Tetragonal SrBaH4 from first principles

This crystal was derived from SrCaF4 (P4/mmm; itself made from CaF2 by substitution) by replacing Ca by Mg, then replacing F by H, then replacing Mg by Ba.

Method
Structure relaxed by PBE in the program Quantum ESPRESSO. Also run on that structure: the hybrid HSE06 (VASP) and PBE+rVV10L (VASP). Relaxed separately: the machine-learned potential MACE-MPA-0.

Computing times, on virtual CPUs of a shared server
Method | k-points | One run
PBE (Quantum ESPRESSO) | 10×10×7 | 2.2 min on 1 CPU
PBE+rVV10L (VASP) | 10×10×7 | not given
HSE06 (VASP) | 5×5×4 | not given
MACE-MPA-0 | n/a | under 1 s on 1 CPU
One run is the wall time to compute the 6-atom cell from scratch, at fixed geometry with those k-points, plus any analysis of its bands, orbitals and charges, which differs between methods.

The HSE06 k-mesh misses a band edge, which was reached by a step of 0.32 eV along the PBE bands.

Structure
data_SrBaH4
_symmetry_space_group_name_H-M 'P4/mmm'
_symmetry_Int_Tables_number 123
_cell_length_a 4.303
_cell_length_b 4.303
_cell_length_c 6.152
_cell_angle_alpha 90
_cell_angle_beta 90
_cell_angle_gamma 90
loop_
_atom_site_label
_atom_site_fract_x
_atom_site_fract_y
_atom_site_fract_z
H1 0 0.5 0.2641
Ba1 0 0 0
Sr1 0.5 0.5 0.5

Ba has 8 H at 2.70 Å; Sr has 8 H at 2.60 Å.

Properties
Property | Method and value
Band gap (eV) | PBE gives 0.81, HSE06 gives 1.62, PBE+rVV10L gives 0.58
Formation energy (eV/atom) | PBE gives −0.499, MACE-MPA-0 gives −0.553
Volume per atom (Å³) | PBE gives 18.99, MACE-MPA-0 gives 18.78
Bulk modulus (GPa) | MACE-MPA-0 gives 32
Harmonic-mean electron mass (m_e) | PBE gives 0.519
Harmonic-mean hole mass (m_e) | PBE gives 0.38

In PBE the gap is indirect; the valence edge is mainly H s; the conduction edge is mainly Ba d. In VASP, PBE gives a band gap of 0.72 eV.

Stability
At 0 K, PBE finds no imaginary vibration at the zone centre.